Relaxed structures: In3Al3P5Sb

In In3Al3P5Sb, every Sb atom was replaced by N or Bi. Each began in the structure of In3Al3P5Sb, and the atoms and the lattice relaxed within its symmetry.

In3Al3P5Sb (P3m1), relaxed in LDA (CP2K):
{"group": "P3m1", "cell": {"a": 4.038, "c": 20.033}, "sites": [["Al", "1a", 0, 0, 0.3158], ["Al", "1c", "2/3", "1/3", 0.1645], ["Al", "1c", "2/3", "1/3", 0.6719], ["In", "1a", 0, 0, 0.8338], ["In", "1b", "1/3", "2/3", 0.0043], ["In", "1b", "1/3", "2/3", 0.5129], ["P", "1a", 0, 0, 0.9593], ["P", "1b", "1/3", "2/3", 0.131], ["P", "1b", "1/3", "2/3", 0.6383], ["P", "1c", "2/3", "1/3", 0.2825], ["P", "1c", "2/3", "1/3", 0.7885], ["Sb", "1a", 0, 0, 0.4471]]}

In3Al3P5N (P3m1), relaxed in r2SCAN (our DFT code):
{"group": "P3m1", "cell": {"a": 3.916, "c": 19.178}, "sites": [["Al", "1a", 0, 0, 0.3502], ["Al", "1c", "2/3", "1/3", 0.1848], ["Al", "1c", "2/3", "1/3", 0.6515], ["In", "1a", 0, 0, 0.8272], ["In", "1b", "1/3", "2/3", 0.012], ["In", "1b", "1/3", "2/3", 0.4787], ["N", "1a", 0, 0, 0.4476], ["P", "1a", 0, 0, 0.9588], ["P", "1b", "1/3", "2/3", 0.1447], ["P", "1b", "1/3", "2/3", 0.6121], ["P", "1c", "2/3", "1/3", 0.3083], ["P", "1c", "2/3", "1/3", 0.7741]]}

In3Al3P5N (P3m1), relaxed in PBEsol (our DFT code):
{"group": "P3m1", "cell": {"a": 3.905, "c": 19.126}, "sites": [["Al", "1a", 0, 0, 0.3503], ["Al", "1c", "2/3", "1/3", 0.1846], ["Al", "1c", "2/3", "1/3", 0.6514], ["In", "1a", 0, 0, 0.8274], ["In", "1b", "1/3", "2/3", 0.012], ["In", "1b", "1/3", "2/3", 0.4785], ["N", "1a", 0, 0, 0.4482], ["P", "1a", 0, 0, 0.9588], ["P", "1b", "1/3", "2/3", 0.1444], ["P", "1b", "1/3", "2/3", 0.6119], ["P", "1c", "2/3", "1/3", 0.3082], ["P", "1c", "2/3", "1/3", 0.7743]]}

In3Al3P5N (P3m1), relaxed in MS-B86bl (VASP):
{"group": "P3m1", "cell": {"a": 3.939, "c": 19.275}, "sites": [["Al", "1a", 0, 0, 0.3502], ["Al", "1c", "2/3", "1/3", 0.1847], ["Al", "1c", "2/3", "1/3", 0.6516], ["In", "1a", 0, 0, 0.827], ["In", "1b", "1/3", "2/3", 0.0118], ["In", "1b", "1/3", "2/3", 0.4786], ["N", "1a", 0, 0, 0.4478], ["P", "1a", 0, 0, 0.9588], ["P", "1b", "1/3", "2/3", 0.1447], ["P", "1b", "1/3", "2/3", 0.6124], ["P", "1c", "2/3", "1/3", 0.3082], ["P", "1c", "2/3", "1/3", 0.7743]]}

In3Al3P5N (P3m1), relaxed in LDA (CP2K):
{"group": "P3m1", "cell": {"a": 3.877, "c": 18.998}, "sites": [["Al", "1a", 0, 0, 0.3502], ["Al", "1c", "2/3", "1/3", 0.1847], ["Al", "1c", "2/3", "1/3", 0.6512], ["In", "1a", 0, 0, 0.8274], ["In", "1b", "1/3", "2/3", 0.0123], ["In", "1b", "1/3", "2/3", 0.4786], ["N", "1a", 0, 0, 0.4479], ["P", "1a", 0, 0, 0.9588], ["P", "1b", "1/3", "2/3", 0.1447], ["P", "1b", "1/3", "2/3", 0.612], ["P", "1c", "2/3", "1/3", 0.3082], ["P", "1c", "2/3", "1/3", 0.774]]}

In3Al3P5Bi (P3m1), unstable to distortion according to a learned potential, relaxed in PBEsol (our DFT code):
{"group": "P3m1", "cell": {"a": 4.058, "c": 20.458}, "sites": [["Al", "1a", 0, 0, 0.3087], ["Al", "1c", "2/3", "1/3", 0.1615], ["Al", "1c", "2/3", "1/3", 0.6761], ["Bi", "1a", 0, 0, 0.4444], ["In", "1a", 0, 0, 0.8358], ["In", "1b", "1/3", "2/3", 0.0041], ["In", "1b", "1/3", "2/3", 0.5191], ["P", "1a", 0, 0, 0.9595], ["P", "1b", "1/3", "2/3", 0.129], ["P", "1b", "1/3", "2/3", 0.6425], ["P", "1c", "2/3", "1/3", 0.2783], ["P", "1c", "2/3", "1/3", 0.791]]}

In3Al3P5Bi (P3m1), unstable to distortion according to a learned potential, relaxed in MS-B86bl (VASP):
{"group": "P3m1", "cell": {"a": 4.091, "c": 20.633}, "sites": [["Al", "1a", 0, 0, 0.3101], ["Al", "1c", "2/3", "1/3", 0.1623], ["Al", "1c", "2/3", "1/3", 0.6756], ["Bi", "1a", 0, 0, 0.4451], ["In", "1a", 0, 0, 0.8354], ["In", "1b", "1/3", "2/3", 0.0041], ["In", "1b", "1/3", "2/3", 0.518], ["P", "1a", 0, 0, 0.9593], ["P", "1b", "1/3", "2/3", 0.1292], ["P", "1b", "1/3", "2/3", 0.6418], ["P", "1c", "2/3", "1/3", 0.2787], ["P", "1c", "2/3", "1/3", 0.7904]]}

In3Al3P5Bi (P3m1), unstable to distortion according to a learned potential, relaxed in LDA (CP2K):
{"group": "P3m1", "cell": {"a": 4.034, "c": 20.268}, "sites": [["Al", "1a", 0, 0, 0.3099], ["Al", "1c", "2/3", "1/3", 0.1619], ["Al", "1c", "2/3", "1/3", 0.6753], ["Bi", "1a", 0, 0, 0.445], ["In", "1a", 0, 0, 0.8355], ["In", "1b", "1/3", "2/3", 0.0042], ["In", "1b", "1/3", "2/3", 0.5181], ["P", "1a", 0, 0, 0.9595], ["P", "1b", "1/3", "2/3", 0.1294], ["P", "1b", "1/3", "2/3", 0.6419], ["P", "1c", "2/3", "1/3", 0.2789], ["P", "1c", "2/3", "1/3", 0.7904]]}
